Relaxed structures: Ir3Zn

Films of Ir3Zn with (100) faces were cut to different thicknesses. Each has the bulk's composition, and bare surfaces. The in-plane lattice was held at the bulk's, and all atoms relaxed.

Ir3Zn (I4/mmm), relaxed in PBEsol:
{"group": "I4/mmm", "cell": {"a": 3.822, "c": 7.563}, "sites": [["Ir", "2a", 0, 0, 0], ["Ir", "4d", 0, 0.5, 0.25], ["Zn", "2b", 0, 0, 0.5]]}

Ir3Zn (I4/mmm), relaxed in r2SCAN+D3(BJ):
{"group": "I4/mmm", "cell": {"a": 3.824, "c": 7.555}, "sites": [["Ir", "2a", 0, 0, 0], ["Ir", "4d", 0, 0.5, 0.25], ["Zn", "2b", 0, 0, 0.5]]}

The (100) surface of Ir3Zn (I4/mmm), 3.8 Å film, relaxed in r2SCAN:
8
Lattice="3.8392 0 0 0 7.5845 0 0 0 14.9117" pbc="T T F"
Zn 1.92 0 6.072
Ir 0 2.214 6.647
Ir 0 5.37 6.647
Ir 1.92 3.792 7.002
Ir 0 0 7.909
Ir 1.92 1.578 8.265
Ir 1.92 6.007 8.265
Zn 0 3.792 8.84

The (100) surface of Ir3Zn (I4/mmm), 3.8 Å film, relaxed in PBEsol:
8
Lattice="3.8224 0 0 0 7.5626 0 0 0 14.9117" pbc="T T F"
Zn 1.911 0 6.08
Ir 0 2.201 6.642
Ir 0 5.362 6.642
Ir 1.911 3.781 6.994
Ir 0 0 7.918
Ir 1.911 1.581 8.27
Ir 1.911 5.982 8.27
Zn 0 3.781 8.832

The (100) surface of Ir3Zn (I4/mmm), 3.8 Å film, relaxed in r2SCAN+D3(BJ):
8
Lattice="3.8237 0 0 0 7.5555 0 0 0 14.9117" pbc="T T F"
Zn 1.912 0 6.086
Ir 0 2.186 6.633
Ir 0 5.37 6.633
Ir 1.912 3.778 6.964
Ir 0 0 7.948
Ir 1.912 1.592 8.279
Ir 1.912 5.963 8.279
Zn 0 3.778 8.826

The (100) surface of Ir3Zn (I4/mmm), 5.7 Å film, relaxed in r2SCAN:
12
Lattice="3.8392 0 0 0 7.5845 0 0 0 16.8234" pbc="T T F"
Zn 1.92 0 6.381
Ir 0 1.956 6.575
Ir 0 5.629 6.575
Ir 1.92 3.792 6.654
Ir 0 0 8.412
Ir 1.92 1.834 8.412
Zn 0 3.792 8.412
Ir 1.92 5.751 8.412
Ir 0 1.956 10.248
Ir 1.92 3.792 10.17
Ir 0 5.629 10.248
Zn 1.92 0 10.442

The (100) surface of Ir3Zn (I4/mmm), 5.7 Å film, relaxed in PBEsol:
12
Lattice="3.8224 0 0 0 7.5626 0 0 0 16.8234" pbc="T T F"
Zn 1.911 0 6.382
Ir 0 1.95 6.582
Ir 0 5.612 6.582
Ir 1.911 3.781 6.655
Ir 0 0 8.412
Ir 1.911 1.826 8.412
Zn 0 3.781 8.412
Ir 1.911 5.737 8.412
Ir 0 1.95 10.241
Ir 1.911 3.781 10.169
Ir 0 5.612 10.241
Zn 1.911 0 10.441

The (100) surface of Ir3Zn (I4/mmm), 5.7 Å film, relaxed in r2SCAN+D3(BJ):
12
Lattice="3.8237 0 0 0 7.5555 0 0 0 16.8234" pbc="T T F"
Zn 1.912 0 6.375
Ir 0 1.945 6.57
Ir 1.912 3.778 6.646
Ir 0 5.611 6.57
Ir 0 0 8.412
Ir 1.912 1.828 8.412
Zn 0 3.778 8.412
Ir 1.912 5.727 8.412
Ir 1.912 3.778 10.178
Ir 0 1.945 10.254
Ir 0 5.611 10.254
Zn 1.912 0 10.449

The (100) surface of Ir3Zn (I4/mmm), 7.6 Å film, relaxed in r2SCAN:
16
Lattice="3.8392 0 0 0 7.5845 0 0 0 18.7351" pbc="T T F"
Zn 1.92 0 6.392
Ir 0 2.014 6.569
Ir 1.92 3.792 6.641
Ir 0 5.571 6.569
Ir 0 0 8.331
Ir 1.92 1.885 8.382
Ir 1.92 5.699 8.382
Zn 0 3.792 8.521
Zn 1.92 0 10.214
Ir 0 1.907 10.353
Ir 1.92 3.792 10.404
Ir 0 5.677 10.353
Ir 0 0 12.094
Ir 1.92 1.778 12.166
Ir 1.92 5.806 12.166
Zn 0 3.792 12.343

The (100) surface of Ir3Zn (I4/mmm), 7.6 Å film, relaxed in PBEsol:
16
Lattice="3.8224 0 0 0 7.5626 0 0 0 18.7351" pbc="T T F"
Zn 1.911 0 6.397
Ir 0 2.003 6.581
Ir 1.911 3.781 6.642
Ir 0 5.56 6.581
Ir 0 0 8.341
Ir 1.911 1.876 8.39
Ir 1.911 5.686 8.39
Zn 0 3.781 8.515
Zn 1.911 0 10.22
Ir 0 1.905 10.345
Ir 0 5.658 10.345
Ir 1.911 3.781 10.395
Ir 0 0 12.093
Ir 1.911 1.779 12.154
Ir 1.911 5.784 12.154
Zn 0 3.781 12.338

The (100) surface of Ir3Zn (I4/mmm), 7.6 Å film, relaxed in r2SCAN+D3(BJ):
16
Lattice="3.8237 0 0 0 7.5555 0 0 0 18.7351" pbc="T T F"
Zn 1.912 0 6.387
Ir 0 1.999 6.565
Ir 1.912 3.778 6.635
Ir 0 5.556 6.565
Ir 0 0 8.336
Ir 1.912 1.879 8.384
Ir 1.912 5.677 8.384
Zn 0 3.778 8.516
Zn 1.912 0 10.219
Ir 0 1.899 10.351
Ir 1.912 3.778 10.399
Ir 0 5.656 10.351
Ir 0 0 12.1
Ir 1.912 1.779 12.17
Ir 1.912 5.777 12.17
Zn 0 3.778 12.348

The (100) surface of Ir3Zn (I4/mmm), 9.6 Å film, relaxed in r2SCAN:
20
Lattice="3.8392 0 0 0 7.5845 0 0 0 20.6468" pbc="T T F"
Zn 1.92 0 6.373
Ir 0 2.01 6.57
Ir 1.92 3.792 6.648
Ir 0 5.575 6.57
Ir 0 0 8.333
Ir 1.92 1.858 8.38
Ir 1.92 5.726 8.38
Zn 0 3.792 8.502
Zn 1.92 0 10.323
Ir 0 1.871 10.323
Ir 1.92 3.792 10.323
Ir 0 5.714 10.323
Zn 0 3.792 12.145
Ir 0 0 12.314
Ir 1.92 1.858 12.266
Ir 1.92 5.726 12.266
Ir 1.92 3.792 13.999
Ir 0 2.01 14.077
Ir 0 5.575 14.077
Zn 1.92 0 14.273

The (100) surface of Ir3Zn (I4/mmm), 9.6 Å film, relaxed in PBEsol:
20
Lattice="3.8224 0 0 0 7.5626 0 0 0 20.6468" pbc="T T F"
Zn 1.911 0 6.385
Ir 0 2.002 6.584
Ir 0 5.561 6.584
Ir 1.911 3.781 6.657
Ir 0 0 8.342
Ir 1.911 1.852 8.392
Ir 1.911 5.711 8.392
Zn 0 3.781 8.505
Zn 1.911 0 10.323
Ir 0 1.865 10.323
Ir 1.911 3.781 10.323
Ir 0 5.697 10.323
Zn 0 3.781 12.142
Ir 0 0 12.304
Ir 1.911 1.852 12.255
Ir 1.911 5.711 12.255
Ir 1.911 3.781 13.99
Ir 0 2.002 14.063
Ir 0 5.561 14.063
Zn 1.911 0 14.262

The (100) surface of Ir3Zn (I4/mmm), 9.6 Å film, relaxed in r2SCAN+D3(BJ):
20
Lattice="3.8237 0 0 0 7.5555 0 0 0 20.6468" pbc="T T F"
Zn 1.912 0 6.373
Ir 0 1.995 6.568
Ir 1.912 3.778 6.645
Ir 0 5.561 6.568
Ir 0 0 8.34
Ir 1.912 1.853 8.385
Ir 1.912 5.702 8.385
Zn 0 3.778 8.5
Zn 1.912 0 10.323
Ir 0 1.864 10.323
Ir 1.912 3.778 10.323
Ir 0 5.691 10.323
Zn 0 3.778 12.147
Ir 0 0 12.306
Ir 1.912 1.853 12.262
Ir 1.912 5.702 12.262
Ir 1.912 3.778 14.002
Ir 0 1.995 14.079
Ir 0 5.561 14.079
Zn 1.912 0 14.274
